Relaxed structures: Mg5Zn2O7

A uniaxial stress strained Mg5Zn2O7 along [11-20]. Positive strain is tensile. Indices refer to the conventional cell of the ordered crystal (R-3m). On the cubic axes of the simpler crystal in which Mg and Zn aren't told apart, [11-20] is of the type <110>. The atoms and the rest of the lattice relaxed, so that the only stress is the imposed one.

Mg5Zn2O7 (R-3m), relaxed in PBEsol (VASP):
{"group": "R-3m", "cell": {"a": 2.994, "c": 51.149}, "sites": [["Mg", "3a", 0, 0, 0], ["Mg", "6c", 0, 0, 0.143], ["Mg", "6c", 0, 0, 0.4288], ["O", "3b", 0, 0, 0.5], ["O", "6c", 0, 0, 0.0724], ["O", "6c", 0, 0, 0.2141], ["O", "6c", 0, 0, 0.3565], ["Zn", "6c", 0, 0, 0.2856]]}

Mg5Zn2O7 (R-3m), +1.5% uniaxial strain along [11-20], relaxed in PBEsol (VASP):
{"group": "C2/m", "cell": {"a": 5.164, "b": 3.039, "c": 17.101, "beta": 96.08}, "sites": [["Mg", "2a", 0, 0, 0], ["Mg", "4i", 0.072, 0.5, 0.7136], ["Mg", "4i", 0.1426, 0, 0.4288], ["O", "2d", 0, 0.5, 0.5], ["O", "4i", 0.0701, 0, 0.2169], ["O", "4i", 0.1424, 0.5, 0.9304], ["O", "4i", 0.2148, 0, 0.6424], ["Zn", "4i", 0.2138, 0.5, 0.1432]]}

Mg5Zn2O7 (R-3m), +3% uniaxial strain along [11-20], relaxed in PBEsol (VASP):
{"group": "C2/m", "cell": {"a": 5.144, "b": 3.083, "c": 17.071, "beta": 96.41}, "sites": [["Mg", "2a", 0, 0, 0], ["Mg", "4i", 0.073, 0.5, 0.7138], ["Mg", "4i", 0.1422, 0, 0.4288], ["O", "2d", 0, 0.5, 0.5], ["O", "4i", 0.0677, 0, 0.2167], ["O", "4i", 0.1412, 0.5, 0.9304], ["O", "4i", 0.2156, 0, 0.6424], ["Zn", "4i", 0.2132, 0.5, 0.1431]]}

Mg5Zn2O7 (R-3m), +4.5% uniaxial strain along [11-20], relaxed in PBEsol (VASP):
{"group": "C2/m", "cell": {"a": 5.125, "b": 3.128, "c": 17.049, "beta": 96.74}, "sites": [["Mg", "2a", 0, 0, 0], ["Mg", "4i", 0.0741, 0.5, 0.7139], ["Mg", "4i", 0.1418, 0, 0.4287], ["O", "2d", 0, 0.5, 0.5], ["O", "4i", 0.0653, 0, 0.2167], ["O", "4i", 0.14, 0.5, 0.9305], ["O", "4i", 0.2164, 0, 0.6425], ["Zn", "4i", 0.2126, 0.5, 0.1431]]}

Mg5Zn2O7 (R-3m), +4.5% uniaxial strain along [11-20], other dimensions held, relaxed in PBEsol (VASP):
{"group": "C2/m", "cell": {"a": 5.185, "b": 3.128, "c": 17.137, "beta": 95.79}, "sites": [["Mg", "2a", 0, 0, 0], ["Mg", "4i", 0.0712, 0.5, 0.7141], ["Mg", "4i", 0.1428, 0, 0.4287], ["O", "2d", 0, 0.5, 0.5], ["O", "4i", 0.0699, 0, 0.2163], ["O", "4i", 0.1417, 0.5, 0.9303], ["O", "4i", 0.2144, 0, 0.6427], ["Zn", "4i", 0.214, 0.5, 0.143]]}
